Relaxed structures: Ba2SiO4

Films of Ba2SiO4 with (010) faces were cut to different thicknesses. Each has the bulk's composition, and bare surfaces. Indices refer to the conventional cell of the ordered crystal (P21/m). The in-plane lattice was held at the bulk's, and all atoms relaxed.

Ba2SiO4 (P21/m), relaxed in r2SCAN:
{"group": "P2_1/m", "cell": {"a": 5.804, "b": 5.738, "c": 7.736, "beta": 105.26}, "sites": [["Ba", "2e", 0.2108, 0.75, 0.0234], ["Ba", "2e", 0.2761, 0.75, 0.5461], ["O", "2e", 0.3368, 0.25, 0.9979], ["O", "2e", 0.4278, 0.25, 0.6704], ["O", "4f", 0.048, 0.0221, 0.7273], ["Si", "2e", 0.2217, 0.25, 0.7805]]}

Ba2SiO4 (P21/m), relaxed in r2SCAN+D4:
{"group": "P2_1/m", "cell": {"a": 5.76, "b": 5.751, "c": 7.658, "beta": 106.87}, "sites": [["Ba", "2e", 0.2043, 0.75, 0.0229], ["Ba", "2e", 0.2885, 0.75, 0.5561], ["O", "2e", 0.3414, 0.25, 0.0033], ["O", "2e", 0.4252, 0.25, 0.6708], ["O", "4f", 0.0434, 0.0226, 0.7258], ["Si", "2e", 0.22, 0.25, 0.7811]]}

The (010) surface of Ba2SiO4 (P21/m), 5.7 Å film, relaxed in HSE06:
14
Lattice="7.7914 0.1245 0 -1.4139 5.6717 0 0 0 18.4605" pbc="T T F"
O 3.935 5.679 7.104
Ba 2.408 3.81 7.631
O 7.08 1.945 7.898
Ba 6.189 4.422 8.009
Si 5.626 1.221 8.144
O 4.472 2.398 8.244
O 0.649 5.251 8.807
O 5.728 0.546 9.653
O 1.906 3.398 10.217
Si 0.751 4.575 10.316
Ba 0.188 1.374 10.452
O -0.702 3.851 10.562
Ba 3.97 1.986 10.829
O 2.442 0.117 11.356

The (010) surface of Ba2SiO4 (P21/m), 5.7 Å film, relaxed in PBEsol:
14
Lattice="7.6814 -0.0006 0 -1.4833 5.5799 0 0 0 18.4605" pbc="T T F"
O 3.767 5.446 7.093
Ba 2.248 3.577 7.646
O 7.001 1.792 7.911
Ba 6.048 4.266 7.961
Si 5.522 1.077 8.149
O 4.374 2.278 8.237
O 0.593 5.177 8.793
O 5.605 0.402 9.667
O 1.825 3.301 10.223
Si 0.676 4.502 10.311
Ba 0.15 1.313 10.499
O -0.803 3.787 10.549
Ba 3.95 2.002 10.815
O 2.431 0.133 11.368

The (010) surface of Ba2SiO4 (P21/m), 5.7 Å film, relaxed in r2SCAN:
14
Lattice="7.7358 -0.0247 0 -1.5113 5.6041 0 0 0 18.4605" pbc="T T F"
O 3.776 5.47 7.073
Ba 2.256 3.572 7.646
O 7.044 1.763 7.897
Ba 6.093 4.281 7.912
Si 5.564 1.065 8.131
O 4.427 2.266 8.211
O 0.588 5.196 8.822
O 5.636 0.384 9.639
O 1.797 3.313 10.25
Si 0.661 4.514 10.329
Ba 0.132 1.298 10.548
O -0.819 3.816 10.564
Ba 3.968 2.007 10.814
O 2.448 0.109 11.388

The (010) surface of Ba2SiO4 (P21/m), 5.7 Å film, relaxed in r2SCAN+D4:
14
Lattice="7.6606 -0.1296 0 -1.573 5.5405 0 0 0 18.4605" pbc="T T F"
O 3.623 5.274 7.113
Ba 2.109 3.325 7.65
Ba 5.983 4.163 7.819
O 6.978 1.619 7.884
Si 5.485 0.944 8.155
O 4.365 2.163 8.205
O 0.526 5.102 8.783
O 5.561 0.309 9.677
O 1.722 3.248 10.255
Si 0.603 4.467 10.305
Ba 0.104 1.248 10.642
O -0.891 3.792 10.577
Ba 3.978 2.086 10.811
O 2.464 0.137 11.347

The (010) surface of Ba2SiO4 (P21/m), 8.5 Å film, relaxed in HSE06:
21
Lattice="7.7914 0.1245 0 -1.4139 5.6717 0 0 0 21.2993" pbc="T T F"
O 5.526 0.26 6.671
Si 5.743 1.337 7.856
O 7.201 2.075 7.911
Ba 2.71 4.226 7.869
Ba 6.365 4.539 7.974
O 4.602 2.52 8.07
O 5.671 0.34 9.19
O 0.795 5.414 9.308
Ba -0.12 1.322 10.65
Ba 3.859 1.57 10.65
O 1.804 3.322 10.65
O -0.869 3.877 10.65
Si 0.652 4.48 10.65
O 0.795 5.414 11.991
O 5.671 0.34 12.109
O 4.602 2.52 13.229
Ba 6.365 4.539 13.326
Si 5.743 1.337 13.444
O 7.201 2.075 13.388
Ba 2.71 4.226 13.43
O 5.526 0.26 14.628

The (010) surface of Ba2SiO4 (P21/m), 8.5 Å film, relaxed in PBEsol:
21
Lattice="7.6814 -0.0006 0 -1.4833 5.5799 0 0 0 21.2993" pbc="T T F"
O 5.447 0.112 6.675
Si 5.653 1.21 7.855
O 7.124 1.951 7.908
Ba 2.551 4.021 7.911
Ba 6.208 4.392 7.944
O 4.5 2.393 8.062
O 5.579 0.217 9.205
O 0.692 5.351 9.303
Ba -0.125 1.274 10.65
Ba 3.838 1.534 10.65
O 1.732 3.261 10.65
O -0.977 3.793 10.65
Si 0.551 4.408 10.65
O 0.692 5.351 11.996
O 5.579 0.217 12.094
O 4.5 2.393 13.238
Si 5.653 1.21 13.445
O 7.124 1.951 13.391
Ba 2.551 4.021 13.388
Ba 6.208 4.392 13.355
O 5.447 0.112 14.624

The (010) surface of Ba2SiO4 (P21/m), 8.5 Å film, relaxed in r2SCAN:
21
Lattice="7.7358 -0.0247 0 -1.5113 5.6041 0 0 0 21.2993" pbc="T T F"
O 5.475 0.103 6.653
Si 5.689 1.194 7.827
O 7.159 1.923 7.862
Ba 2.544 4.002 7.887
Ba 6.246 4.403 7.889
O 4.544 2.375 8.024
O 5.619 0.215 9.177
O 0.679 5.366 9.308
Ba -0.128 1.267 10.65
Ba 3.878 1.55 10.65
O 1.715 3.286 10.65
O -0.981 3.811 10.65
Si 0.536 4.427 10.65
O 0.679 5.366 11.991
O 5.619 0.215 12.122
O 4.544 2.375 13.275
O 7.159 1.923 13.437
Ba 2.544 4.002 13.412
Ba 6.246 4.403 13.411
Si 5.689 1.194 13.472
O 5.475 0.103 14.647

The (010) surface of Ba2SiO4 (P21/m), 8.5 Å film, relaxed in r2SCAN+D4:
21
Lattice="7.6606 -0.1296 0 -1.573 5.5405 0 0 0 21.2993" pbc="T T F"
O 5.407 -0.002 6.641
Si 5.623 1.096 7.807
O 7.101 1.82 7.82
Ba 6.135 4.298 7.817
Ba 2.413 3.832 7.897
O 4.478 2.276 7.995
O 5.56 0.13 9.164
O 0.593 5.306 9.309
Ba -0.131 1.214 10.65
Ba 3.881 1.535 10.65
O 1.645 3.236 10.65
O -1.059 3.737 10.65
Si 0.452 4.366 10.65
O 0.593 5.306 11.99
O 5.56 0.13 12.135
O 4.478 2.276 13.304
Ba 2.413 3.832 13.402
Si 5.623 1.096 13.492
O 7.101 1.82 13.48
Ba 6.135 4.298 13.482
O 5.407 -0.002 14.658

The (010) surface of Ba2SiO4 (P21/m), 11.4 Å film, relaxed in HSE06:
28
Lattice="7.7914 0.1245 0 -1.4139 5.6717 0 0 0 24.1382" pbc="T T F"
O 5.489 0.099 6.731
Ba 2.64 4.054 7.849
Si 5.685 1.182 7.915
O 7.146 1.913 7.959
Ba 6.297 4.392 7.956
O 4.542 2.362 8.102
O 0.723 5.253 9.157
O 5.603 0.21 9.268
Si 0.604 4.377 10.539
O 1.758 3.217 10.574
O -0.904 3.751 10.61
Ba -0.149 1.212 10.653
Ba 3.814 1.508 10.677
O 0.773 5.404 11.796
O 5.604 0.392 12.342
O 7.282 2.045 13.528
Ba 2.563 4.288 13.461
Ba 6.527 4.584 13.486
Si 5.774 1.419 13.6
O 4.619 2.579 13.564
O 0.775 5.586 14.87
O 5.655 0.543 14.981
O 1.836 3.434 16.037
Ba 0.081 1.405 16.182
O -0.768 3.883 16.18
Si 0.692 4.614 16.223
Ba 3.738 1.742 16.289
O 0.888 5.697 17.407

The (010) surface of Ba2SiO4 (P21/m), 11.4 Å film, relaxed in PBEsol:
28
Lattice="7.6814 -0.0006 0 -1.4833 5.5799 0 0 0 24.1382" pbc="T T F"
O 3.901 5.538 6.738
Si 5.575 1.054 7.923
Ba 2.464 3.852 7.897
Ba 6.124 4.242 7.938
O 7.049 1.789 7.962
O 4.423 2.239 8.109
O 0.613 5.201 9.176
O 5.495 0.083 9.288
O 1.677 3.146 10.576
O 6.663 3.666 10.62
Si 0.499 4.3 10.552
Ba -0.162 1.157 10.651
Ba 3.788 1.48 10.698
O 0.67 5.321 11.827
O 5.528 0.258 12.311
Ba 2.41 4.099 13.44
O -0.465 1.914 13.518
Ba 6.36 4.422 13.487
Si 5.699 1.279 13.586
O 4.521 2.433 13.562
O 0.703 5.496 14.85
O 5.585 0.378 14.962
O 1.775 3.341 16.029
Ba 0.075 1.337 16.2
Ba 3.734 1.728 16.241
O -0.851 3.79 16.176
Si 0.623 4.525 16.215
O 2.297 0.042 17.4

The (010) surface of Ba2SiO4 (P21/m), 11.4 Å film, relaxed in r2SCAN:
28
Lattice="7.7358 -0.0247 0 -1.5113 5.6041 0 0 0 24.1382" pbc="T T F"
O 3.896 5.561 6.705
Si 5.61 1.048 7.884
O 7.085 1.768 7.9
Ba 2.457 3.835 7.856
Ba 6.161 4.262 7.864
O 4.469 2.231 8.061
O 5.536 0.09 9.248
O 0.602 5.217 9.162
Si 0.487 4.325 10.534
Ba -0.165 1.155 10.642
O 1.66 3.175 10.561
O 6.713 3.668 10.603
Ba 3.831 1.501 10.693
O 0.66 5.339 11.805
O 5.565 0.24 12.334
Ba 2.394 4.078 13.446
O -0.489 1.911 13.535
Ba 6.389 4.424 13.497
Si 5.737 1.254 13.604
O 4.565 2.405 13.577
O 0.688 5.489 14.89
O 5.622 0.362 14.977
O 1.756 3.348 16.077
O -0.861 3.812 16.238
Ba 0.063 1.317 16.274
Ba 3.767 1.745 16.282
Si 0.614 4.532 16.254
O 2.328 0.018 17.433

The (010) surface of Ba2SiO4 (P21/m), 11.4 Å film, relaxed in r2SCAN+D4:
28
Lattice="7.6606 -0.1296 0 -1.573 5.5405 0 0 0 24.1382" pbc="T T F"
O 3.753 5.4 6.691
Ba 6.045 4.162 7.788
Si 5.536 0.955 7.863
O 7.02 1.669 7.852
Ba 2.321 3.664 7.86
O 4.4 2.141 8.037
O 5.474 0.011 9.233
O 0.515 5.161 9.16
Si 0.408 4.266 10.53
Ba -0.175 1.106 10.639
O 1.589 3.123 10.556
O 6.56 3.498 10.605
Ba 3.831 1.494 10.699
O 0.583 5.277 11.803
O 5.505 0.134 12.335
Ba 2.256 3.917 13.439
O -0.472 1.913 13.533
Ba 6.262 4.305 13.499
Si 5.68 1.145 13.608
O 4.499 2.288 13.582
O 0.614 5.4 14.906
O 5.572 0.25 14.978
O 1.688 3.27 16.102
Ba 3.766 1.747 16.278
O -0.932 3.742 16.286
Si 0.551 4.456 16.275
Ba 0.042 1.249 16.35
O 2.335 0.011 17.447

The (010) surface of Ba2SiO4 (P21/m), 14.2 Å film, relaxed in HSE06:
35
Lattice="7.7914 0.1245 0 -1.4139 5.6717 0 0 0 26.977" pbc="T T F"
O 5.517 0.207 6.678
Ba 2.678 4.171 7.834
Si 5.72 1.286 7.864
O 7.179 2.019 7.918
Ba 6.337 4.49 7.954
O 4.577 2.467 8.061
O 5.638 0.302 9.207
O 0.767 5.369 9.209
Ba -0.12 1.294 10.619
Ba 3.831 1.577 10.629
O 1.791 3.297 10.575
O -0.871 3.845 10.617
Si 0.642 4.459 10.571
O 0.816 5.449 11.862
O 5.64 0.474 12.196
Si 5.794 1.459 13.489
O 7.292 2.105 13.489
O 4.642 2.625 13.489
Ba 2.631 4.337 13.489
Ba 6.548 4.628 13.489
O 5.64 0.474 14.781
O 0.816 5.449 15.115
Ba 3.831 1.577 16.348
Ba -0.12 1.294 16.358
O 1.791 3.297 16.402
O -0.871 3.845 16.36
Si 0.642 4.459 16.406
O 5.638 0.302 17.77
O 0.767 5.369 17.768
O 4.577 2.467 18.916
Ba 6.337 4.49 19.023
Si 5.72 1.286 19.113
O 7.179 2.019 19.059
Ba 2.678 4.171 19.143
O 5.517 0.207 20.299

The (010) surface of Ba2SiO4 (P21/m), 14.2 Å film, relaxed in PBEsol:
35
Lattice="7.6814 -0.0006 0 -1.4833 5.5799 0 0 0 26.977" pbc="T T F"
O 5.435 0.063 6.702
Si 5.628 1.16 7.885
O 7.101 1.898 7.935
Ba 2.52 3.97 7.899
Ba 6.181 4.344 7.94
O 4.475 2.345 8.077
O 5.547 0.18 9.244
O 0.669 5.311 9.233
Ba -0.121 1.242 10.631
O 1.721 3.229 10.594
O -0.975 3.758 10.634
Si 0.546 4.384 10.594
Ba 3.813 1.55 10.665
O 0.715 5.373 11.898
O 5.558 0.322 12.191
Si 5.707 1.316 13.489
O -0.467 1.972 13.489
O 4.532 2.474 13.489
Ba 2.464 4.138 13.489
Ba 6.366 4.466 13.489
O 5.558 0.322 14.786
O 0.715 5.373 15.079
Ba -0.121 1.242 16.346
Ba 3.813 1.55 16.312
O -0.975 3.758 16.343
O 1.721 3.229 16.383
Si 0.546 4.384 16.383
O 5.547 0.18 17.733
O 0.669 5.311 17.744
O 4.475 2.345 18.9
O 7.101 1.898 19.042
Ba 6.181 4.344 19.037
Si 5.628 1.16 19.092
Ba 2.52 3.97 19.078
O 5.435 0.063 20.275

The (010) surface of Ba2SiO4 (P21/m), 14.2 Å film, relaxed in r2SCAN:
35
Lattice="7.7358 -0.0247 0 -1.5113 5.6041 0 0 0 26.977" pbc="T T F"
O 5.46 0.058 6.653
Si 5.663 1.148 7.831
Ba 2.514 3.951 7.845
O 7.137 1.871 7.86
Ba 6.219 4.358 7.851
O 4.521 2.332 8.014
O 5.588 0.181 9.188
O 0.657 5.323 9.207
Ba -0.124 1.234 10.604
Ba 3.854 1.568 10.642
O 1.704 3.253 10.567
O -0.979 3.778 10.605
Si 0.534 4.403 10.564
O 0.703 5.386 11.864
O 5.594 0.305 12.193
Si 5.744 1.289 13.489
O -0.49 1.965 13.489
O 4.575 2.444 13.489
Ba 2.447 4.118 13.489
Ba 6.398 4.466 13.489
O 5.594 0.305 14.784
O 0.703 5.386 15.113
Ba 3.854 1.568 16.335
Ba -0.124 1.234 16.373
O 1.704 3.253 16.41
O -0.979 3.778 16.372
Si 0.534 4.403 16.413
O 5.588 0.181 17.789
O 0.657 5.323 17.77
O 4.521 2.332 18.963
Si 5.663 1.148 19.146
O 7.137 1.871 19.117
Ba 2.514 3.951 19.132
Ba 6.219 4.358 19.126
O 5.46 0.058 20.324

The (010) surface of Ba2SiO4 (P21/m), 14.2 Å film, relaxed in r2SCAN+D4:
35
Lattice="7.6606 -0.1296 0 -1.573 5.5405 0 0 0 26.977" pbc="T T F"
O 5.387 -0.041 6.635
Si 5.595 1.054 7.807
O 7.076 1.772 7.811
Ba 2.383 3.782 7.847
Ba 6.107 4.256 7.77
O 4.455 2.239 7.984
O 5.528 0.099 9.169
O 0.571 5.262 9.202
Ba -0.129 1.181 10.597
Ba 3.854 1.558 10.645
O 1.637 3.198 10.558
O 6.607 3.576 10.604
Si 0.457 4.339 10.557
O 0.627 5.32 11.858
O 5.533 0.195 12.193
Si 5.681 1.178 13.489
O -0.474 1.958 13.489
O 4.509 2.328 13.489
Ba 2.314 3.959 13.489
Ba 6.274 4.342 13.489
O 5.533 0.195 14.784
O 0.627 5.32 15.119
Ba 3.854 1.558 16.332
Ba -0.129 1.181 16.38
O 1.637 3.198 16.419
O 6.607 3.576 16.373
Si 0.457 4.339 16.42
O 5.528 0.099 17.808
O 0.571 5.262 17.775
O 4.455 2.239 18.993
Ba 2.383 3.782 19.13
Si 5.595 1.054 19.17
O 7.076 1.772 19.166
Ba 6.107 4.256 19.207
O 5.387 -0.041 20.342
